Relaxed structures: Nb2Ni9Cu

In Nb2Ni9Cu, one Cu atom in 4 was replaced by Co or Au. All runs used one cell of 48 atoms, in which the atoms and the lattice relaxed.

Nb2Ni9Cu (P4/mmm), relaxed in r2SCAN:
{"group": "P4/mmm", "cell": {"a": 3.609, "c": 10.678}, "sites": [["Cu", "1a", 0, 0, 0], ["Nb", "2g", 0, 0, 0.3223], ["Ni", "1c", 0.5, 0.5, 0], ["Ni", "2e", 0, 0.5, 0.5], ["Ni", "2h", 0.5, 0.5, 0.3325], ["Ni", "4i", 0, 0.5, 0.1613]]}

Nb2Ni9Cu (P4/mmm), relaxed in PBEsol:
{"group": "P4/mmm", "cell": {"a": 3.594, "c": 10.655}, "sites": [["Cu", "1a", 0, 0, 0], ["Nb", "2g", 0, 0, 0.3228], ["Ni", "1c", 0.5, 0.5, 0], ["Ni", "2e", 0, 0.5, 0.5], ["Ni", "2h", 0.5, 0.5, 0.3326], ["Ni", "4i", 0, 0.5, 0.1618]]}

Nb2Ni9Cu (P4/mmm), relaxed in r2SCAN+rVV10:
{"group": "P4/mmm", "cell": {"a": 3.598, "c": 10.641}, "sites": [["Cu", "1a", 0, 0, 0], ["Nb", "2g", 0, 0, 0.3223], ["Ni", "1c", 0.5, 0.5, 0], ["Ni", "2e", 0, 0.5, 0.5], ["Ni", "2h", 0.5, 0.5, 0.3323], ["Ni", "4i", 0, 0.5, 0.161]]}

Co substituting for Cu in Nb2Ni9Cu (P4/mmm), 1 in 4, spin-polarized, relaxed in r2SCAN:
{"group": "I4/mmm", "cell": {"a": 7.22, "c": 21.356}, "sites": [["Co", "2a", 0, 0, 0], ["Cu", "2b", 0, 0, 0.5], ["Cu", "4c", 0, 0.5, 0], ["Nb", "4e", 0, 0, 0.1614], ["Nb", "4e", 0, 0, 0.3392], ["Nb", "8g", 0, 0.5, 0.1613], ["Ni", "8h", 0.2475, 0.2475, 0], ["Ni", "16m", 0.25, 0.25, 0.1662], ["Ni", "16n", 0, 0.2494, 0.0807], ["Ni", "16n", 0, 0.2499, 0.2501], ["Ni", "16n", 0, 0.2502, 0.4196]]}

Co substituting for Cu in Nb2Ni9Cu (P4/mmm), 1 in 4, spin-polarized, relaxed in PBEsol:
{"group": "I4/mmm", "cell": {"a": 7.19, "c": 21.293}, "sites": [["Co", "2a", 0, 0, 0], ["Cu", "2b", 0, 0, 0.5], ["Cu", "4c", 0, 0.5, 0], ["Nb", "4e", 0, 0, 0.1617], ["Nb", "4e", 0, 0, 0.3389], ["Nb", "8g", 0, 0.5, 0.1615], ["Ni", "8h", 0.2469, 0.2469, 0], ["Ni", "16m", 0.25, 0.25, 0.3338], ["Ni", "16n", 0, 0.2484, 0.0807], ["Ni", "16n", 0, 0.25, 0.2501], ["Ni", "16n", 0, 0.2505, 0.4195]]}

Co substituting for Cu in Nb2Ni9Cu (P4/mmm), 1 in 4, spin-polarized, relaxed in r2SCAN+rVV10:
{"group": "I4/mmm", "cell": {"a": 7.198, "c": 21.281}, "sites": [["Co", "2a", 0, 0, 0], ["Cu", "2b", 0, 0, 0.5], ["Cu", "4c", 0, 0.5, 0], ["Nb", "4e", 0, 0, 0.1614], ["Nb", "4e", 0, 0, 0.3392], ["Nb", "8g", 0, 0.5, 0.1613], ["Ni", "8h", 0.2476, 0.2476, 0], ["Ni", "16m", 0.25, 0.25, 0.1662], ["Ni", "16n", 0, 0.2494, 0.0806], ["Ni", "16n", 0, 0.2499, 0.2501], ["Ni", "16n", 0, 0.2502, 0.4198]]}

Au substituting for Cu in Nb2Ni9Cu (P4/mmm), 1 in 4, relaxed in r2SCAN:
{"group": "I4/mmm", "cell": {"a": 7.232, "c": 21.527}, "sites": [["Au", "2a", 0, 0, 0], ["Cu", "2b", 0, 0, 0.5], ["Cu", "4c", 0, 0.5, 0], ["Nb", "4e", 0, 0, 0.1613], ["Nb", "4e", 0, 0, 0.3385], ["Nb", "8g", 0, 0.5, 0.1628], ["Ni", "8h", 0.2449, 0.2449, 0.5], ["Ni", "16m", 0.2499, 0.2499, 0.333], ["Ni", "16n", 0, 0.2488, 0.25], ["Ni", "16n", 0, 0.2493, 0.4183], ["Ni", "16n", 0, 0.2565, 0.0831]]}

Au substituting for Cu in Nb2Ni9Cu (P4/mmm), 1 in 4, relaxed in PBEsol:
{"group": "I4/mmm", "cell": {"a": 7.203, "c": 21.466}, "sites": [["Au", "2a", 0, 0, 0], ["Cu", "2b", 0, 0, 0.5], ["Cu", "4c", 0, 0.5, 0], ["Nb", "4e", 0, 0, 0.1615], ["Nb", "4e", 0, 0, 0.3383], ["Nb", "8g", 0, 0.5, 0.163], ["Ni", "8h", 0.2451, 0.2451, 0.5], ["Ni", "16m", 0.2499, 0.2499, 0.333], ["Ni", "16n", 0, 0.2489, 0.25], ["Ni", "16n", 0, 0.2494, 0.4181], ["Ni", "16n", 0, 0.2561, 0.0831]]}

Au substituting for Cu in Nb2Ni9Cu (P4/mmm), 1 in 4, relaxed in r2SCAN+rVV10:
{"group": "I4/mmm", "cell": {"a": 7.208, "c": 21.451}, "sites": [["Au", "2a", 0, 0, 0], ["Cu", "2b", 0, 0, 0.5], ["Cu", "4c", 0, 0.5, 0], ["Nb", "4e", 0, 0, 0.1613], ["Nb", "4e", 0, 0, 0.3385], ["Nb", "8g", 0, 0.5, 0.1628], ["Ni", "8h", 0.245, 0.245, 0.5], ["Ni", "16m", 0.2499, 0.2499, 0.3331], ["Ni", "16n", 0, 0.2488, 0.25], ["Ni", "16n", 0, 0.2494, 0.4185], ["Ni", "16n", 0, 0.2565, 0.0829]]}
